Relaxed structures: BaBiO3

Hydrostatic pressure was applied to BaBiO3. The atoms and the lattice relaxed at each pressure.

BaBiO3 (started in Pm-3m), at 1.5 GPa, relaxed in PBEsol (Quantum ESPRESSO) (doubtful: the cells may differ in a second way, such as a distortion that only some of them made, so their differences needn't come from the stated change):
{"group": "Fm-3m", "cell": {"a": 8.691}, "sites": [["Ba", "8c", 0.25, 0.25, 0.25], ["Bi", "4a", 0, 0, 0], ["Bi", "4b", 0, 0, 0.5], ["O", "24e", 0, 0, 0.2488]]}

BaBiO3 (started in Pm-3m), at 3 GPa, relaxed in PBEsol (Quantum ESPRESSO) (doubtful: the cells may differ in a second way, such as a distortion that only some of them made, so their differences needn't come from the stated change):
{"group": "Fm-3m", "cell": {"a": 8.657}, "sites": [["Ba", "8c", 0.25, 0.25, 0.25], ["Bi", "4a", 0, 0, 0], ["Bi", "4b", 0, 0, 0.5], ["O", "24e", 0, 0, 0.2489]]}

BaBiO3 (started in Pm-3m), at 4.5 GPa, relaxed in PBEsol (Quantum ESPRESSO) (doubtful: the cells may differ in a second way, such as a distortion that only some of them made, so their differences needn't come from the stated change):
{"group": "Fm-3m", "cell": {"a": 8.625}, "sites": [["Ba", "8c", 0.25, 0.25, 0.25], ["Bi", "4a", 0, 0, 0], ["Bi", "4b", 0, 0, 0.5], ["O", "24e", 0, 0, 0.2491]]}

BaBiO3 (started in Pm-3m), at 6 GPa, relaxed in TM (VASP) (doubtful: the cells may differ in a second way, such as a distortion that only some of them made, so their differences needn't come from the stated change):
{"group": "Fm-3m", "cell": {"a": 8.624}, "sites": [["Ba", "8c", 0.25, 0.25, 0.25], ["Bi", "4a", 0, 0, 0], ["Bi", "4b", 0, 0, 0.5], ["O", "24e", 0, 0, 0.2493]]}
